Relaxed structures: K2P2O5F2

In K2P2O5F2, one K atom in 8 was replaced by Na or Cs. All runs used one cell of 44 atoms, in which the atoms and the lattice relaxed.

K2P2O5F2 (C2/c), relaxed in HSE06:
{"group": "C2/c", "cell": {"a": 12.955, "b": 7.788, "c": 7.297, "beta": 91.13}, "sites": [["F", "8f", 0.1458, 0.4648, 0.0831], ["K", "8f", 0.1396, 0.1419, 0.6425], ["O", "4e", 0, 0.3767, 0.25], ["O", "8f", 0.0608, 0.1943, 0.9842], ["O", "8f", 0.1683, 0.2106, 0.281], ["P", "8f", 0.0958, 0.2922, 0.1477]]}

K2P2O5F2 (C2/c), relaxed in PBEsol:
{"group": "C2/c", "cell": {"a": 12.787, "b": 7.703, "c": 7.231, "beta": 90.66}, "sites": [["F", "8f", 0.1495, 0.4674, 0.0771], ["K", "8f", 0.1398, 0.1384, 0.6411], ["O", "4e", 0, 0.385, 0.25], ["O", "8f", 0.06, 0.1923, 0.9819], ["O", "8f", 0.17, 0.2101, 0.2817], ["P", "8f", 0.0968, 0.2934, 0.146]]}

K2P2O5F2 (C2/c), relaxed in r2SCAN+D4:
{"group": "C2/c", "cell": {"a": 12.462, "b": 7.478, "c": 7.192, "beta": 92.65}, "sites": [["F", "8f", 0.1547, 0.4821, 0.9362], ["K", "8f", 0.1409, 0.1342, 0.3696], ["O", "4e", 0, 0.4008, 0.75], ["O", "8f", 0.0611, 0.2022, 0.0227], ["O", "8f", 0.1719, 0.2178, 0.733], ["P", "8f", 0.0988, 0.3053, 0.8624]]}
